Tetragonal HfTiIr4Zn2 from first principles

The starting structure is a calculated one from the Open Quantum Materials Database.

How was it computed?
The geometry is from r2SCAN (our DFT code, 500 eV cutoff) under symmetry constraints. Values from PBEsol (our DFT code), the machine-learned potential PET-OMat-S and MS-B86bl (VASP) follow a separate relaxation.

Computing times, on virtual CPUs of a shared AMD EPYC server
Method | k-points | One run
r2SCAN (our DFT code) | 8×8×6 | 60 s on 1 CPU
PBEsol (our DFT code) | 8×8×6 | 39 s on 1 CPU
r2SCAN+SOC (VASP) | 8×8×6 | not given
MS-B86bl (VASP) | 8×8×6 | not given
HSE06 (our DFT code) | 7×7×5 | 46 s on 6 CPUs
HISS (our DFT code) | 7×7×5 | 54 s on 6 CPUs
PET-OMat-S | n/a | under 1 s on 1 CPU
PBEsol+DMFT (w2dynamics) | 10×10×6 | not given
One run is the wall time to compute the 8-atom cell from scratch, at fixed geometry with those k-points, plus any analysis of its bands, orbitals and charges, which differs between methods. DMFT's k-points and times are for primitive cells, which can have fewer atoms, and one run covers its bands and all the iterations of its loop.

MS-B86bl is a meta-GGA “made simple”, meant for molecules on metals. The density of states is a broadened average over interpolated bands, and can be 20% or more from the value at the Fermi level itself.

Where are the atoms?
data_HfTiIr4Zn2
_symmetry_space_group_name_H-M 'P4/mmm'
_symmetry_Int_Tables_number 123
_cell_length_a 4.362
_cell_length_b 4.362
_cell_length_c 6.191
_cell_angle_alpha 90
_cell_angle_beta 90
_cell_angle_gamma 90
loop_
_atom_site_label
_atom_site_fract_x
_atom_site_fract_y
_atom_site_fract_z
Ti1 0.5 0.5 0.5
Zn1 0 0 0.5
Zn2 0.5 0.5 0
Hf1 0 0 0
Ir1 0 0.5 0.2594

What is known of its stability?
At 0 K, r2SCAN finds no imaginary vibration in a supercell of 144 atoms.

What does the calculation predict?
Property | r2SCAN | PBEsol | PET-OMat-S | MS-B86bl
Formation energy (eV/atom) | −0.793 | −0.684 | −0.707 | −0.705
Volume per atom (Å³) | 14.73 | 14.53 | 15.06 | 14.61
Bulk modulus (GPa) | n/a | 243 | 211 | n/a
Density of states at E_F (states/eV per atom) | 0.11 | 0.12 | n/a | 0.11
Shear modulus (GPa) | n/a | 103 | 89 | n/a
Debye temperature from elasticity (K) | n/a | 346 | 323 | n/a
Highest phonon at Γ (cm⁻¹) | n/a | 293 | 290 | n/a

It has no band gap in r2SCAN, and the states at the Fermi level are mainly Ir d. It has none in HSE06 or HISS either. Dynamical mean-field theory (PBEsol+DMFT in w2dynamics; U = 3.7 eV and J = 0.57 eV on Ti d) describes the paramagnet at 600 K. Such results depend on U and J. The paramagnet is a Fermi liquid. It has a mass enhancement of 1.0 and no large unscreened d moment.